Relaxed structures: TaPt

Biaxial strain was applied to TaPt in the (010) plane. Positive strain is tensile. The atoms and the rest of the lattice relaxed, so that the only stress is the imposed one.

TaPt (Cmcm), relaxed in BEEF-vdW (VASP):
{"group": "Cmcm", "cell": {"a": 2.835, "b": 10.532, "c": 4.549}, "sites": [["Pt", "4c", 0, 0.4199, 0.75], ["Ta", "4c", 0, 0.1574, 0.75]]}

TaPt (Cmcm), relaxed in r2SCAN+SOC (our DFT code):
{"group": "Cmcm", "cell": {"a": 2.802, "b": 10.359, "c": 4.561}, "sites": [["Pt", "4c", 0, 0.4173, 0.75], ["Ta", "4c", 0, 0.1547, 0.75]]}

TaPt (Cmcm), relaxed in HSE06 (our DFT code):
{"group": "Cmcm", "cell": {"a": 2.799, "b": 10.314, "c": 4.583}, "sites": [["Pt", "4c", 0, 0.4151, 0.75], ["Ta", "4c", 0, 0.1527, 0.75]]}

TaPt (Cmcm), relaxed in LDA (SIESTA):
{"group": "Cmcm", "cell": {"a": 2.771, "b": 10.335, "c": 4.455}, "sites": [["Pt", "4c", 0, 0.4201, 0.75], ["Ta", "4c", 0, 0.1573, 0.75]]}

TaPt (Cmcm), -3% biaxial strain in the (010) plane, relaxed in r2SCAN (our DFT code):
{"group": "Cmcm", "cell": {"a": 2.718, "b": 10.681, "c": 4.435}, "sites": [["Pt", "4c", 0, 0.4217, 0.75], ["Ta", "4c", 0, 0.1592, 0.75]]}

TaPt (Cmcm), -3% biaxial strain in the (010) plane, relaxed in PBEsol (our DFT code):
{"group": "Cmcm", "cell": {"a": 2.711, "b": 10.734, "c": 4.35}, "sites": [["Pt", "4c", 0, 0.4234, 0.75], ["Ta", "4c", 0, 0.1621, 0.75]]}

TaPt (Cmcm), -3% biaxial strain in the (010) plane, relaxed in BEEF-vdW (VASP):
{"group": "Cmcm", "cell": {"a": 2.75, "b": 10.88, "c": 4.409}, "sites": [["Pt", "4c", 0, 0.4232, 0.75], ["Ta", "4c", 0, 0.1628, 0.75]]}

TaPt (Cmcm), -3% biaxial strain in the (010) plane, relaxed in r2SCAN+SOC (our DFT code):
{"group": "Cmcm", "cell": {"a": 2.718, "b": 10.659, "c": 4.425}, "sites": [["Pt", "4c", 0, 0.4215, 0.75], ["Ta", "4c", 0, 0.1593, 0.75]]}

TaPt (Cmcm), -3% biaxial strain in the (010) plane, relaxed in HSE06 (our DFT code):
{"group": "Cmcm", "cell": {"a": 2.715, "b": 10.618, "c": 4.444}, "sites": [["Pt", "4c", 0, 0.4208, 0.75], ["Ta", "4c", 0, 0.1574, 0.75]]}

TaPt (Cmcm), -1.5% biaxial strain in the (010) plane, relaxed in r2SCAN (our DFT code):
{"group": "Cmcm", "cell": {"a": 2.76, "b": 10.506, "c": 4.503}, "sites": [["Pt", "4c", 0, 0.4191, 0.75], ["Ta", "4c", 0, 0.1563, 0.75]]}

TaPt (Cmcm), -1.5% biaxial strain in the (010) plane, relaxed in PBEsol (our DFT code):
{"group": "Cmcm", "cell": {"a": 2.753, "b": 10.561, "c": 4.417}, "sites": [["Pt", "4c", 0, 0.4219, 0.75], ["Ta", "4c", 0, 0.1593, 0.75]]}

TaPt (Cmcm), -1.5% biaxial strain in the (010) plane, relaxed in BEEF-vdW (VASP):
{"group": "Cmcm", "cell": {"a": 2.792, "b": 10.699, "c": 4.477}, "sites": [["Pt", "4c", 0, 0.4218, 0.75], ["Ta", "4c", 0, 0.1602, 0.75]]}

TaPt (Cmcm), -1.5% biaxial strain in the (010) plane, relaxed in r2SCAN+SOC (our DFT code):
{"group": "Cmcm", "cell": {"a": 2.761, "b": 10.494, "c": 4.493}, "sites": [["Pt", "4c", 0, 0.4193, 0.75], ["Ta", "4c", 0, 0.1567, 0.75]]}

TaPt (Cmcm), -1.5% biaxial strain in the (010) plane, relaxed in HSE06 (our DFT code):
{"group": "Cmcm", "cell": {"a": 2.757, "b": 10.448, "c": 4.513}, "sites": [["Pt", "4c", 0, 0.4177, 0.75], ["Ta", "4c", 0, 0.1548, 0.75]]}

TaPt (Cmcm), +1.5% biaxial strain in the (010) plane, relaxed in r2SCAN (our DFT code):
{"group": "Cmcm", "cell": {"a": 2.844, "b": 10.239, "c": 4.64}, "sites": [["Pt", "4c", 0, 0.4147, 0.75], ["Ta", "4c", 0, 0.1525, 0.75]]}

TaPt (Cmcm), +1.5% biaxial strain in the (010) plane, relaxed in PBEsol (our DFT code):
{"group": "Cmcm", "cell": {"a": 2.837, "b": 10.275, "c": 4.552}, "sites": [["Pt", "4c", 0, 0.4187, 0.75], ["Ta", "4c", 0, 0.1551, 0.75]]}

TaPt (Cmcm), +1.5% biaxial strain in the (010) plane, relaxed in BEEF-vdW (VASP):
{"group": "Cmcm", "cell": {"a": 2.878, "b": 10.397, "c": 4.614}, "sites": [["Pt", "4c", 0, 0.418, 0.75], ["Ta", "4c", 0, 0.1553, 0.75]]}

TaPt (Cmcm), +1.5% biaxial strain in the (010) plane, relaxed in r2SCAN+SOC (our DFT code):
{"group": "Cmcm", "cell": {"a": 2.845, "b": 10.234, "c": 4.63}, "sites": [["Pt", "4c", 0, 0.4152, 0.75], ["Ta", "4c", 0, 0.1529, 0.75]]}

TaPt (Cmcm), +1.5% biaxial strain in the (010) plane, relaxed in HSE06 (our DFT code):
{"group": "Cmcm", "cell": {"a": 2.841, "b": 10.209, "c": 4.65}, "sites": [["Pt", "4c", 0, 0.4136, 0.75], ["Ta", "4c", 0, 0.1514, 0.75]]}

TaPt (Cmcm), +3% biaxial strain in the (010) plane, relaxed in r2SCAN (our DFT code):
{"group": "Cmcm", "cell": {"a": 2.886, "b": 10.123, "c": 4.709}, "sites": [["Pt", "4c", 0, 0.4126, 0.75], ["Ta", "4c", 0, 0.1506, 0.75]]}

TaPt (Cmcm), +3% biaxial strain in the (010) plane, relaxed in PBEsol (our DFT code):
{"group": "Cmcm", "cell": {"a": 2.879, "b": 10.146, "c": 4.619}, "sites": [["Pt", "4c", 0, 0.4168, 0.75], ["Ta", "4c", 0, 0.1531, 0.75]]}

TaPt (Cmcm), +3% biaxial strain in the (010) plane, relaxed in BEEF-vdW (VASP):
{"group": "Cmcm", "cell": {"a": 2.92, "b": 10.265, "c": 4.682}, "sites": [["Pt", "4c", 0, 0.4157, 0.75], ["Ta", "4c", 0, 0.1531, 0.75]]}

TaPt (Cmcm), +3% biaxial strain in the (010) plane, relaxed in r2SCAN+SOC (our DFT code):
{"group": "Cmcm", "cell": {"a": 2.887, "b": 10.121, "c": 4.698}, "sites": [["Pt", "4c", 0, 0.4132, 0.75], ["Ta", "4c", 0, 0.151, 0.75]]}

TaPt (Cmcm), +3% biaxial strain in the (010) plane, relaxed in HSE06 (our DFT code):
{"group": "Cmcm", "cell": {"a": 2.883, "b": 10.111, "c": 4.719}, "sites": [["Pt", "4c", 0, 0.4124, 0.75], ["Ta", "4c", 0, 0.1502, 0.75]]}

TaPt (Cmcm), +3% biaxial strain in the (010) plane, relaxed in LDA (SIESTA):
{"group": "Cmcm", "cell": {"a": 2.855, "b": 10.069, "c": 4.589}, "sites": [["Pt", "4c", 0, 0.4163, 0.75], ["Ta", "4c", 0, 0.1531, 0.75]]}

TaPt (Cmcm), +3% biaxial strain in the (010) plane, other dimensions held, relaxed in r2SCAN (our DFT code):
{"group": "Cmcm", "cell": {"a": 2.886, "b": 10.366, "c": 4.709}, "sites": [["Pt", "4c", 0, 0.4131, 0.75], ["Ta", "4c", 0, 0.1509, 0.75]]}

TaPt (Cmcm), +3% biaxial strain in the (010) plane, other dimensions held, relaxed in PBEsol (our DFT code):
{"group": "Cmcm", "cell": {"a": 2.879, "b": 10.41, "c": 4.619}, "sites": [["Pt", "4c", 0, 0.4177, 0.75], ["Ta", "4c", 0, 0.1535, 0.75]]}

TaPt (Cmcm), +3% biaxial strain in the (010) plane, other dimensions held, relaxed in BEEF-vdW (VASP):
{"group": "Cmcm", "cell": {"a": 2.92, "b": 10.539, "c": 4.682}, "sites": [["Pt", "4c", 0, 0.4168, 0.75], ["Ta", "4c", 0, 0.1538, 0.75]]}

TaPt (Cmcm), +3% biaxial strain in the (010) plane, other dimensions held, relaxed in r2SCAN+SOC (our DFT code):
{"group": "Cmcm", "cell": {"a": 2.887, "b": 10.358, "c": 4.698}, "sites": [["Pt", "4c", 0, 0.4137, 0.75], ["Ta", "4c", 0, 0.1514, 0.75]]}

TaPt (Cmcm), +3% biaxial strain in the (010) plane, other dimensions held, relaxed in HSE06 (our DFT code):
{"group": "Cmcm", "cell": {"a": 2.883, "b": 10.317, "c": 4.719}, "sites": [["Pt", "4c", 0, 0.4125, 0.75], ["Ta", "4c", 0, 0.1502, 0.75]]}
